Relaxed structures: Ta2MnVPt4

In Ta2MnVPt4, every Ta atom was replaced by Ti, Nb or Mo. Each began in the structure of Ta2MnVPt4, and the atoms and the lattice relaxed within its symmetry.

Ta2MnVPt4 (Cmmm), spin-polarized, relaxed in HISS:
{"group": "Cmmm", "cell": {"a": 5.577, "b": 7.931, "c": 5.552}, "sites": [["Mn", "2d", 0, 0, 0.5], ["Pt", "8m", 0.25, 0.25, 0.2483], ["Ta", "2a", 0, 0, 0], ["Ta", "2c", 0, 0.5, 0.5], ["V", "2b", 0, 0.5, 0]]}

Ti2MnVPt4 (Cmmm), spin-polarized, relaxed in PBEsol (doubtful):
{"group": "Cmmm", "cell": {"a": 5.458, "b": 7.669, "c": 5.476}, "sites": [["Mn", "2d", 0, 0, 0.5], ["Pt", "8m", 0.25, 0.25, 0.2496], ["Ti", "2a", 0, 0, 0], ["Ti", "2c", 0, 0.5, 0.5], ["V", "2b", 0, 0.5, 0]]}

Ti2MnVPt4 (Cmmm), spin-polarized, relaxed in HSE06:
{"group": "Cmmm", "cell": {"a": 5.642, "b": 7.592, "c": 5.615}, "sites": [["Mn", "2d", 0, 0, 0.5], ["Pt", "8m", 0.25, 0.25, 0.2474], ["Ti", "2a", 0, 0, 0], ["Ti", "2c", 0, 0.5, 0.5], ["V", "2b", 0, 0.5, 0]]}

Ti2MnVPt4 (Cmmm), spin-polarized, relaxed in HISS:
{"group": "Cmmm", "cell": {"a": 5.677, "b": 7.515, "c": 5.664}, "sites": [["Mn", "2d", 0, 0, 0.5], ["Pt", "8m", 0.25, 0.25, 0.2481], ["Ti", "2a", 0, 0, 0], ["Ti", "2c", 0, 0.5, 0.5], ["V", "2b", 0, 0.5, 0]]}

Nb2MnVPt4 (Cmmm), spin-polarized, relaxed in PBEsol:
{"group": "Cmmm", "cell": {"a": 5.445, "b": 7.967, "c": 5.449}, "sites": [["Mn", "2d", 0, 0, 0.5], ["Nb", "2a", 0, 0, 0], ["Nb", "2c", 0, 0.5, 0.5], ["Pt", "8m", 0.25, 0.25, 0.2495], ["V", "2b", 0, 0.5, 0]]}

Nb2MnVPt4 (Cmmm), spin-polarized, relaxed in HSE06:
{"group": "Cmmm", "cell": {"a": 5.587, "b": 7.944, "c": 5.557}, "sites": [["Mn", "2d", 0, 0, 0.5], ["Nb", "2a", 0, 0, 0], ["Nb", "2c", 0, 0.5, 0.5], ["Pt", "8m", 0.25, 0.25, 0.2481], ["V", "2b", 0, 0.5, 0]]}

Nb2MnVPt4 (Cmmm), spin-polarized, relaxed in HISS:
{"group": "Cmmm", "cell": {"a": 5.593, "b": 7.932, "c": 5.567}, "sites": [["Mn", "2d", 0, 0, 0.5], ["Nb", "2a", 0, 0, 0], ["Nb", "2c", 0, 0.5, 0.5], ["Pt", "8m", 0.25, 0.25, 0.2479], ["V", "2b", 0, 0.5, 0]]}

Mo2MnVPt4 (Cmmm), spin-polarized, relaxed in PBEsol:
{"group": "Cmmm", "cell": {"a": 5.371, "b": 7.947, "c": 5.357}, "sites": [["Mn", "2d", 0, 0, 0.5], ["Mo", "2a", 0, 0, 0], ["Mo", "2c", 0, 0.5, 0.5], ["Pt", "8m", 0.25, 0.25, 0.2495], ["V", "2b", 0, 0.5, 0]]}

Mo2MnVPt4 (Cmmm), held on the lattice of Ta2MnVPt4, spin-polarized, relaxed in r2SCAN (doubtful):
{"group": "Cmmm", "cell": {"a": 5.525, "b": 7.968, "c": 5.521}, "sites": [["Mn", "2d", 0, 0, 0.5], ["Mo", "2a", 0, 0, 0], ["Mo", "2c", 0, 0.5, 0.5], ["Pt", "8m", 0.25, 0.25, 0.2484], ["V", "2b", 0, 0.5, 0]]}

Mo2MnVPt4 (Cmmm), held on the lattice of Ta2MnVPt4, spin-polarized, relaxed in PBEsol:
{"group": "Cmmm", "cell": {"a": 5.445, "b": 7.955, "c": 5.451}, "sites": [["Mn", "2d", 0, 0, 0.5], ["Mo", "2a", 0, 0, 0], ["Mo", "2c", 0, 0.5, 0.5], ["Pt", "8m", 0.25, 0.25, 0.249], ["V", "2b", 0, 0.5, 0]]}
